Relaxed structures: ZrTiSiGe

Films of ZrTiSiGe were cut with (001) or (100) faces. Each has the bulk's composition, and bare surfaces. Indices refer to the conventional cell of the ordered crystal (P21/m). The in-plane lattice was held at the bulk's, and all atoms relaxed.

The (001) surface of ZrTiSiGe (P21/m), 13.6 Å film, relaxed in PBEsol (GPAW):
16
Lattice="5.2039 0 0 0 3.7081 0 0 0 25.6904" pbc="T T F"
Zr 1.012 0 6.756
Si 3.707 0 7.312
Ge 2.298 1.854 8.15
Ti 4.983 1.854 8.888
Ti 2.408 0 9.952
Ge 5.12 0 10.723
Si 3.558 1.854 11.341
Zr 1.095 1.854 12.386
Zr 3.655 0 13.304
Si 1.191 0 14.35
Ge 4.834 1.854 14.968
Ti 2.342 1.854 15.739
Ti 4.97 0 16.803
Ge 2.452 0 17.54
Si 1.043 1.854 18.378
Zr 3.737 1.854 18.934

The (100) surface of ZrTiSiGe (P21/m), 9.7 Å film, relaxed in PBEsol (GPAW):
16
Lattice="3.7081 0 0 0 7.2918 0 0 0 21.5121" pbc="T T F"
Ge 1.854 4.226 6.319
Zr 1.854 1.407 6.97
Ti 0 5.963 7.439
Si 0 3.252 7.667
Si 1.854 6.891 8.893
Ti 1.854 4.152 9.255
Zr 0 1.416 9.652
Ge 0 5.769 10.184
Ge 1.854 2.57 11.328
Zr 1.854 6.923 11.86
Ti 0 4.187 12.257
Si 0 1.448 12.619
Si 1.854 5.087 13.845
Ti 1.854 2.376 14.073
Zr 0 6.932 14.542
Ge 0 4.113 15.193
